Relaxed structures: ZnSb

Films of ZnSb were cut with (001), (010) or (100) faces. Each has the bulk's composition, and bare surfaces. The in-plane lattice was held at the bulk's, and all atoms relaxed.

The (001) surface of ZnSb (Pbca), 12.3 Å film, relaxed in PBE (VASP):
24
Lattice="6.2824 0 0 0 7.8176 0 0 0 23.3048" pbc="T T F"
Sb 0.835 0.485 6.496
Sb 2.306 4.394 6.496
Zn 0.209 2.846 7.407
Zn 2.932 6.755 7.407
Sb 4.031 3.228 8.455
Sb 5.392 7.137 8.455
Zn 2.427 1.128 8.702
Zn 0.714 5.037 8.702
Zn 5.952 0.847 10.556
Zn 3.472 4.756 10.556
Sb 0.931 3.242 10.777
Sb 2.21 7.151 10.777
Sb 4.072 0.666 12.528
Sb 5.351 4.575 12.528
Zn 2.81 3.061 12.749
Zn 0.331 6.97 12.749
Zn 5.568 2.78 14.603
Zn 3.856 6.689 14.603
Sb 0.89 0.68 14.849
Sb 2.251 4.589 14.849
Zn 3.35 1.063 15.898
Zn 6.073 4.971 15.898
Sb 3.976 3.424 16.809
Sb 5.448 7.333 16.809

The (100) surface of ZnSb (Pbca), 9.4 Å film, relaxed in PBE (VASP):
24
Lattice="7.8176 0 0 0 8.216 0 0 0 21.059" pbc="T T F"
Sb 0.6 3.259 6.147
Sb 3.309 7.367 6.147
Zn 6.899 1.644 7.519
Zn 4.827 5.752 7.519
Zn 2.623 2.929 7.819
Zn 1.286 7.037 7.819
Sb 4.425 0.897 8.152
Sb 7.301 5.005 8.152
Sb 0.722 0.84 9.643
Sb 3.186 4.948 9.643
Zn 7.019 3.074 10.186
Zn 4.707 7.182 10.186
Zn 3.11 1.034 10.872
Zn 0.799 5.142 10.872
Sb 4.631 3.268 11.416
Sb 7.095 7.376 11.416
Sb 0.517 3.211 12.907
Sb 3.392 7.319 12.907
Zn 6.532 1.179 13.24
Zn 5.194 5.287 13.24
Zn 2.99 2.464 13.54
Zn 0.919 6.572 13.54
Sb 4.509 0.849 14.912
Sb 7.217 4.957 14.912
